Crystal record: Ba3CaV2O9 (P63/mmc)

The starting structure is that of Ba3SrNb2O9 (P63/mmc), with Nb replaced by V, and Sr replaced by Ca.

VASP relaxed the atoms and the lattice in PBE+U, with PBE PAW potentials (O, Ca_pv, V_pv, Ba_sv_GW), a 520 eV cutoff, Gaussian smearing of 0.05 eV, U = 3.25 eV on V d and 5×5×2 k-points along the computed cell's own vectors. r2SCAN was run once at that geometry, with no U, from the same starting spins. The spins are collinear and spin–orbit coupling is left out, so no moment has an orbital part. An atom's moment is the part within a sphere round it, so the atoms' moments needn't add up to the cell's.

Computing times, on virtual CPUs of a shared Intel Xeon server
Method | k-points | Work | Runs | Total CPU time
PBE+U (VASP) | 5×5×2 | 1 cell of 30 atoms, relaxed | 5 | 6.7 h
r2SCAN (VASP) | 5×5×2 | 1 cell of 30 atoms, fixed geometry | 1 | 2.5 h
A total includes any relaxation, mostly from another method's geometry, and further runs for band edges, spin states, other properties or references, whose cells and meshes can differ.

The PBE+U formation energy is against the pure elements, each relaxed by the same method but with no U on V. It includes the fitted corrections of Wang et al. (2021) that the Materials Project uses: −0.687 eV for each O and −1.700 eV for each V. In a test on known compounds, such values lay typically 0.05 eV per atom from measured enthalpies, and over 0.18 in one case of ten. It doesn't show whether the crystal is stable against other compounds.

The crystal is hexagonal, P63/mmc (No. 194), with a = 5.882 Å, c = 14.643 Å. These and the sites are of the conventional cell, and the computed one has 30 atoms.

Element | Site | Position | Spin moment in PBE+U (μB) | Spin moment in r2SCAN (μB)
O | 6h | 0.0391, 0.5195, 1/4 | 0.00 | 0.00
O | 12k | 0.1786, 0.3573, 0.0946 | 0.00 | 0.00
Ca | 2a | 0, 0, 0 | 0.00 | 0.00
V | 4f | 1/3, 2/3, 0.1541 | 0.00 | 0.00
Ba | 2b | 0, 0, 1/4 | 0.00 | 0.00
Ba | 4f | 2/3, 1/3, 0.1102 | 0.00 | 0.00

Property | Method and value
Net spin moment of the 30-atom cell | PBE+U gives 0.00 μB, r2SCAN gives 0.00 μB
Formation energy | PBE+U gives −3.010 eV/atom
Volume | PBE+U gives 14.62 Å³ per atom

In PBE+U the state given has no atom with a moment of 0.1 μB or more, and a gap at the computed k-points. Its spins started with sizes of 3 μB on V. The crystal was first relaxed from a start with parallel spins, and two other patterns of signs were then tried at that geometry. Both ended with much the same moments as the first. An order that wasn't tried may lie lower. The relaxation kept the symmetry of the atoms and their starting spins. Any distortions of under 0.02 Å were then averaged out.